Orthorhombic Ir2Ta from first principles

Ir2Ta was built from Rh2Sn (Pnma) by replacing Rh by Ir, then replacing Sn by Ta.

How was it computed?
r2SCAN: meta-GGA DFT, gave the structure
HSE06: hybrid DFT, relaxed for itself
PBEsol: plane-wave DFT, relaxed for itself
SevenNet-0: machine-learned potential, relaxed for itself

Computing times, on virtual CPUs of a shared AMD EPYC server
Method | k-points | One run
r2SCAN | 6×8×4 | 1.8 min on 1 CPU
PBEsol | 6×8×4 | 69 s on 1 CPU
HSE06 | 6×8×4 | 1.9 min on 8 CPUs
SevenNet-0 | n/a | under 1 s on 1 CPU
One run is the wall time to compute the 12-atom cell from scratch, at fixed geometry with those k-points, plus any analysis of its bands, orbitals and charges, which differs between methods.

HSE06 tends to make a metal's bands too wide and its moments too large, so a GGA is often nearer to measurement. The density of states is a broadened average over interpolated bands, and can be 20% or more from the value at the Fermi level itself.

Where are the atoms?
The crystal is orthorhombic (Pnma). Its primitive cell in POSCAR format:
Ir2Ta
1.0
5.5626 0 0
0 3.9411 0
0 0 8.3669
Ir Ta
8 4
Direct
0.612 0.25 0.7426
0.388 0.75 0.2574
0.888 0.75 0.2426
0.112 0.25 0.7574
0.6349 0.25 0.0794
0.3651 0.75 0.9206
0.8651 0.75 0.5794
0.1349 0.25 0.4206
0.6518 0.25 0.4035
0.3482 0.75 0.5965
0.8482 0.75 0.9035
0.1518 0.25 0.0965

What does the calculation predict?
Property | r2SCAN | HSE06 | PBEsol | SevenNet-0
Formation energy (eV/atom) | −0.673 | −0.786 | −0.611 | −0.679
Volume per atom (Å³) | 15.29 | 15.16 | 15.09 | 15.65
Bulk modulus (GPa) | 319 | n/a | 325 | 287
Density of states within 0.4 eV of E_F (states/eV per atom) | 0.51 | 0.36 | 0.56 | n/a
Shear modulus (GPa) | 157 | n/a | 162 | 31
Debye temperature from elasticity (K) | 370 | n/a | 375 | 169
Highest phonon at Γ (cm⁻¹) | n/a | n/a | 189 | 134

It has no band gap in r2SCAN, and the states at the Fermi level are mainly Ir d and Ta d. It has none in HSE06 either.

What is known of its stability?
At 0 K, PBEsol finds no imaginary vibration at the zone centre.